Trigonal CsRbSnF6 from first principles

This crystal was built from CsRbSnF6 (P3m1; itself made from Rb2SnF6 by substitution) by rearranging the Rb and Cs atoms into a pattern of space group P-3m1.

VASP relaxed the cell in PBEsol, with PBE PAW potentials (F, Rb_sv, Sn_d, Cs_sv), a 520 eV cutoff, Gaussian smearing of 0.02 eV. That geometry also served for the hybrid HSE06@PBE (GPAW) and MS2 (VASP). A copy was also relaxed with the machine-learned potential SevenNet-l3i5+D3(BJ).

Computing times, on virtual CPUs of a shared server
Method | k-points | One run
PBEsol (VASP) | 4×4×2 | not given
MS2 (VASP) | 4×4×2 | not given
HSE06@PBE (GPAW) | 2×2×1 | 47 s on 4 CPUs
SevenNet-l3i5+D3(BJ) | n/a | under 1 s on 1 CPU
One run is the wall time to compute the 18-atom cell from scratch, at fixed geometry with those k-points, plus any analysis of its bands, orbitals and charges, which differs between methods.

Property | Method and value
Band gap (eV) | PBEsol gives 5.41, HSE06@PBE gives 7.82, MS2 gives 6.03
Formation energy (eV/atom) | PBEsol gives −2.771, SevenNet-l3i5+D3(BJ) gives −2.863
Volume per atom (Å³) | PBEsol gives 18.04, SevenNet-l3i5+D3(BJ) gives 18.59
Bulk modulus (GPa) | SevenNet-l3i5+D3(BJ) gives 24
Harmonic-mean electron mass (m_e) | PBEsol gives 0.660
Shear modulus (GPa) | SevenNet-l3i5+D3(BJ) gives 11

In PBEsol the gap is nearly direct in this ordered cell; the valence edge is mainly F p; the conduction edge is mainly Sn s and F p. Local-orbital LDA in the program CP2K disagrees on the volume per atom, giving 16.61 Å³.

At 0 K, PBEsol finds a vibration that is very soft or unstable. In PBEsol another ordering, of space group P-3m1, lies 2 meV/atom lower.

The crystal is trigonal, P-3m1 (No. 164), with a = 6.181 Å, c = 9.812 Å. Its sites are F 6i (0.3121, 0.1560, 0.110), 6i (0.1549, 0.3097, 0.387); Rb 2d (1/3, 2/3, 0.149); Cs 2d (2/3, 1/3, 0.350); Sn 1a (0, 0, 0), 1b (0, 0, 1/2). Sn has 6 F at 1.99 Å.